Monoclinic TiSn2S2Te4 from first principles

This crystal was built from TiSn2S2Se4 (C2/m; itself made from SnSe2 by substitution) by replacing Se by Te.

We optimised the atoms and lattice with plane-wave r2SCAN+D3(BJ) in VASP, keeping the symmetry. For comparison we relaxed it with rev-vdW-DF2 (VASP).

Computing times, on virtual CPUs of a shared AMD EPYC server
Method | k-points | One run
r2SCAN+D3(BJ) (VASP) | 8×8×4 | not given
r2SCAN+D3(BJ) (GPAW) | 8×8×4 | 15 min on 8 CPUs
rev-vdW-DF2 (VASP) | 8×8×4 | not given
r2SCAN-L (VASP) | 8×8×4 | not given
HSE06+D3(BJ) (VASP) | 5×5×2 | not given
One run is the wall time to compute the 9-atom cell from scratch, at fixed geometry with those k-points, plus any analysis of its bands, orbitals and charges, which differs between methods.

The formation energy's elemental references include the S8 molecule. The density of states is a broadened average over interpolated bands, and can be 20% or more from the value at the Fermi level itself.

The crystal is monoclinic (C2/m). Its primitive cell in POSCAR format:
TiSn2S2Te4
1.0
0 -3.8007 0
-7.2525 1.9004 -0.1754
2.5043 0 -9.0658
S Ti Te Sn
2 1 4 2
Direct
0.7999 0.5998 0.3745
0.2001 0.4002 0.6255
0.5 0 0
0.5161 0.0322 0.2993
0.4839 0.9678 0.7007
0.8579 0.7158 0.9798
0.1421 0.2842 0.0202
0.1746 0.3493 0.3409
0.8254 0.6507 0.6591

Property | Method and value
Formation energy (eV/atom) | r2SCAN+D3(BJ) gives −0.468, rev-vdW-DF2 gives −0.405
Volume per atom (Å³) | r2SCAN+D3(BJ) gives 27.95, rev-vdW-DF2 gives 27.41
Density of states within 0.4 eV of E_F (states/eV per atom) | r2SCAN+D3(BJ) gives 0.33, rev-vdW-DF2 gives 0.46

It has no band gap in r2SCAN+D3(BJ), and the states at the Fermi level are mainly Te p and Ti d.